Orthorhombic In6AsSb5 from first principles

In6AsSb5 was derived from Ga6AsSb5 (Pmm2; itself made from GaSb by substitution) by replacing Ga by In.

Structure relaxed by r2SCAN in our DFT code. Also run on that structure: the hybrid HSE06 (VASP).

Computing times, on virtual CPUs of a shared AMD EPYC server
Method | k-points | One run
r2SCAN (our DFT code) | 6×2×4 | 2.3 min on 1 CPU
rMS-RPBEl (VASP) | 6×2×4 | not given
HSE06 (VASP) | 3×1×2 | not given
One run is the wall time to compute the 12-atom cell from scratch, at fixed geometry with those k-points, plus any analysis of its bands, orbitals and charges, which differs between methods.

Spin-orbit coupling is left out of the properties listed below, though the crystal holds Sb. For the thermal conductivity, force constants were fitted to randomly displaced supercells, with k-meshes of their own, for the phonons' Boltzmann equation with three-phonon, four-phonon and isotope scattering. The crystal is perfect, ordered and at its 0 K volume, and conduction and scattering by electrons are left out. With r2SCAN or PBEsol, half of about 90 measured crystals came within a fifth and nine in ten within a factor of 2, not counting the softest and most anharmonic, for which no value is given. Where a gap was too narrow for Born charges, long-range dipole forces are left out, which in tests changed a value by up to about 10%. A random alloy can conduct several times less than an ordered one, and tens of times less if its masses differ widely. A learned potential lacks long-range dipole forces, and is typically 10 to 25% from DFT.

data_In6AsSb5
_symmetry_space_group_name_H-M 'Pmm2'
_symmetry_Int_Tables_number 25
_cell_length_a 4.585
_cell_length_b 13.786
_cell_length_c 6.469
_cell_angle_alpha 90
_cell_angle_beta 90
_cell_angle_gamma 90
loop_
_atom_site_label
_atom_site_fract_x
_atom_site_fract_y
_atom_site_fract_z
In1 0 0 0.0065
In2 0.5 0.1689 0.5053
In3 0 0.344 0.0057
In4 0.5 0.5 0.4745
As1 0 0.5 0.2497
Sb1 0 0.1715 0.2494
Sb2 0.5 0.3392 0.7485
Sb3 0.5 0 0.7516

At 0 K, r2SCAN finds no imaginary vibration at the zone centre.

Method | Band gap (eV) | Formation energy (eV/atom) | Volume per atom (Å³) | Mean lattice thermal conductivity at 300 K (W/(m K))
r2SCAN | 0.00 | −0.257 | 34.08 | 11.0
HSE06 | 0.17 | n/a | n/a | n/a

It has no band gap in r2SCAN. PBEsol in our DFT code disagrees on the formation energy, giving −0.084 eV/atom. rMS-RPBEl in the program VASP disagrees on the formation energy, giving −0.125 eV/atom. mBJ in the program VASP has no result, as it failed a test of convergence.